Relaxed structures: TiO

Films of TiO with (100) faces were cut to different thicknesses. Each has the bulk's composition, and bare surfaces. The in-plane lattice was held at the bulk's, and all atoms relaxed.

The (100) surface of TiO (C2/m), 5.3 Å film, relaxed in PBEsol:
12
Lattice="4.1227 0 0 0 5.7605 0 0 0 17.3937" pbc="T T F"
O 0 4.349 6.595
Ti 2.061 1.519 6.694
Ti 0 0.029 7.735
Ti 0 2.925 7.838
O 2.061 0.132 8.021
O 2.061 2.969 8.034
O 0 1.507 9.373
O 0 4.431 9.359
Ti 2.061 4.474 9.556
Ti 2.061 1.61 9.659
Ti 0 0.12 10.699
O 2.061 3.05 10.799

The (100) surface of TiO (C2/m), 9.7 Å film, relaxed in PBEsol:
22
Lattice="4.1227 0 0 0 5.7605 0 0 0 21.7874" pbc="T T F"
O 0 4.34 6.63
Ti 2.061 1.515 6.688
Ti 0 0.022 7.731
Ti 0 2.906 7.881
O 2.061 0.096 8.001
O 2.061 2.985 7.98
O 0 1.478 9.399
O 0 4.449 9.374
Ti 2.061 1.569 9.528
Ti 2.061 4.436 9.458
Ti 0 0.132 10.894
O 2.061 3.013 10.894
Ti 2.061 1.589 12.329
Ti 2.061 4.456 12.259
O 0 1.576 12.414
O 0 4.548 12.388
O 2.061 0.168 13.786
O 2.061 3.04 13.808
Ti 0 3.119 13.906
Ti 0 0.242 14.056
Ti 2.061 4.511 15.099
O 0 1.685 15.157

The (100) surface of TiO (C2/m), 14.1 Å film, relaxed in PBEsol:
32
Lattice="4.1227 0 0 0 5.7605 0 0 0 26.1811" pbc="T T F"
O 0 4.336 6.634
Ti 2.061 1.516 6.692
Ti 0 0.02 7.727
Ti 0 2.911 7.897
O 2.061 0.099 8.006
O 2.061 2.984 7.979
O 0 1.464 9.4
Ti 2.061 4.421 9.448
O 0 4.457 9.379
Ti 2.061 1.575 9.533
Ti 0 0.133 10.915
O 2.061 3.006 10.9
Ti 2.061 4.472 12.24
Ti 2.061 1.566 12.337
O 0 1.586 12.388
O 0 4.501 12.371
O 2.061 0.15 13.81
Ti 0 3.085 13.844
O 2.061 3.065 13.793
Ti 0 0.179 13.941
O 0 1.646 15.281
Ti 2.061 4.519 15.266
Ti 0 3.076 16.648
Ti 0 0.23 16.733
O 2.061 0.194 16.802
O 2.061 3.188 16.781
O 0 1.668 18.202
O 0 4.552 18.175
Ti 2.061 1.74 18.284
Ti 2.061 4.631 18.454
O 2.061 0.315 19.547
Ti 0 3.135 19.489
